Relaxed structures: MoO2

In MoO2, every Mo atom was replaced by Ti or Nb. Each began in the structure of MoO2, and the atoms and the lattice relaxed within its symmetry.

TiO2 (P42/mnm), held on the lattice of MoO2, relaxed in PBE:
{"group": "P4_2/mnm", "cell": {"a": 4.668, "c": 3.196}, "sites": [["O", "4g", 0.1933, 0.8067, 0], ["Ti", "2b", 0, 0, 0.5]]}
